Crystal record: Al3GaTe4 (I-42m)

This crystal was derived from In3GaTe4 (I-42m; itself made from InTe by substitution) by replacing In by Al.

We optimised the atoms and lattice with plane-wave PBEsol in VASP, keeping the symmetry. For comparison we relaxed it with the machine-learned potential PET-MAD-S 1.6.

Computing times, on virtual CPUs of a shared server
Method | k-points | One run
PBEsol (VASP) | 5×5×5 | 2.4 min on 1 CPU
HSE03 (VASP) | 3×3×3 | 6.5 min on 2 CPUs
PET-MAD-S 1.6 | n/a | under 1 s on 1 CPU
One run is the wall time to compute the 8-atom cell from scratch, at fixed geometry with those k-points, plus any analysis of its bands, orbitals and charges, which differs between methods.

A machine-learned potential finds that this structure, once disturbed, distorts and gains at least 94 meV per atom.

Tetragonal, I-42m (No. 121), with a = 7.966 Å, c = 6.545 Å
Ga 2a (0, 0, 0)
Al 4c (0, 1/2, 0), 2b (0, 0, 1/2)
Te 8i (0.185, 0.185, 0.251)

Ga has 4 Te at 2.66 Å.

Formation energy (eV/atom): PBEsol gives −0.107, PET-MAD-S 1.6 gives −0.132
Volume per atom (Å³): PBEsol gives 25.96, PET-MAD-S 1.6 gives 27.88

It has no band gap in PBEsol.

At 0 K, PBEsol finds it unstable, with imaginary vibration at the zone centre (down to 151i cm⁻¹).